Relaxed structures: LaYRu2Si2

In LaYRu2Si2, one Y atom in 4 was replaced by Ti, Zr or Gd. All runs used one cell of 24 atoms, in which the atoms and the lattice relaxed.

LaYRu2Si2 (P4mm), relaxed in PBEsol:
{"group": "P4mm", "cell": {"a": 4.187, "c": 6.776}, "sites": [["La", "1a", 0, 0, 0.0003], ["Ru", "2c", 0, 0.5, 0.3363], ["Si", "1a", 0, 0, 0.5111], ["Si", "1b", 0.5, 0.5, 0.1571], ["Y", "1b", 0.5, 0.5, 0.6391]]}

Ti substituting for Y in LaYRu2Si2 (P4mm), 1 in 4, relaxed in PBEsol:
{"group": "I4mm", "cell": {"a": 8.318, "c": 13.574}, "sites": [["La", "8c", 0.2455, 0.2455, 0.2508], ["Ru", "8d", 0, 0.2472, 0.5801], ["Ru", "8d", 0, 0.2519, 0.0793], ["Si", "2a", 0, 0, 0.1647], ["Si", "2a", 0, 0, 0.6773], ["Si", "4b", 0, 0.5, 0.1723], ["Si", "8c", 0.2486, 0.2486, 0.491], ["Ti", "2a", 0, 0, 0.4646], ["Y", "2a", 0, 0, 0.9271], ["Y", "4b", 0, 0.5, 0.4282]]}

Zr substituting for Y in LaYRu2Si2 (P4mm), 1 in 4, relaxed in PBEsol:
{"group": "I4mm", "cell": {"a": 8.329, "c": 13.58}, "sites": [["La", "8c", 0.2471, 0.2471, 0.2508], ["Ru", "8d", 0, 0.2488, 0.5816], ["Ru", "8d", 0, 0.2514, 0.0799], ["Si", "2a", 0, 0, 0.1674], ["Si", "2a", 0, 0, 0.6751], ["Si", "4b", 0, 0.5, 0.1727], ["Si", "8c", 0.2482, 0.2482, 0.4924], ["Y", "2a", 0, 0, 0.9291], ["Y", "4b", 0, 0.5, 0.4284], ["Zr", "2a", 0, 0, 0.447]]}

Gd substituting for Y in LaYRu2Si2 (P4mm), 1 in 4, spin-polarized, relaxed in PBEsol:
{"group": "I4mm", "cell": {"a": 8.374, "c": 13.579}, "sites": [["Gd", "2a", 0, 0, 0.4294], ["La", "8c", 0.2499, 0.2499, 0.7497], ["Ru", "8d", 0, 0.25, 0.5819], ["Ru", "8d", 0, 0.2501, 0.082], ["Si", "2a", 0, 0, 0.1711], ["Si", "2a", 0, 0, 0.6716], ["Si", "4b", 0, 0.5, 0.1713], ["Si", "8c", 0.2496, 0.2496, 0.9946], ["Y", "2a", 0, 0, 0.9305], ["Y", "4b", 0, 0.5, 0.4307]]}
